Crystal record: W3TiSSe7 (P3m1)

This crystal was built from W3MoSSe7 (P3m1; itself made from WSe2 by substitution) by replacing Mo by Ti.

Method
We optimised the atoms and lattice with plane-wave PBE+D3(BJ) in VASP, keeping the symmetry.

Computing times, on virtual CPUs of a shared server
Method | k-points | One run
PBE+D3(BJ) (VASP) | 12×12×2 | 2.9 min on 4 CPUs
One run is the wall time to compute the 12-atom cell from scratch, at fixed geometry with those k-points, plus any analysis of its bands, orbitals and charges, which differs between methods.

The density of states is a broadened average over interpolated bands, and can be 20% or more from the value at the Fermi level itself. The formation energy's elemental references include the S8 molecule.

Properties
Property | PBE+D3(BJ)
Formation energy (eV/atom) | −0.696
Volume per atom (Å³) | 19.77
Density of states within 0.4 eV of E_F (states/eV per atom) | 0.19

It has no band gap in PBE+D3(BJ), and the states at the Fermi level are mainly Ti d, Se p and W d.

Structure
The crystal is trigonal, P3m1 (No. 156), with a = 3.297 Å, c = 25.202 Å. Its sites are S 1b (1/3, 2/3, 0.9393); Se 1a (0, 0, 0.5590), 1b (1/3, 2/3, 0.8122), 1a (0, 0, 0.6923), 1a (0, 0, 0.0564), 1b (1/3, 2/3, 0.3086), 1a (0, 0, 0.1897), 1b (1/3, 2/3, 0.4401); Ti 1a (0, 0, 0.3743); W 1b (1/3, 2/3, 0.6257), 1a (0, 0, 0.8794), 1b (1/3, 2/3, 0.1230).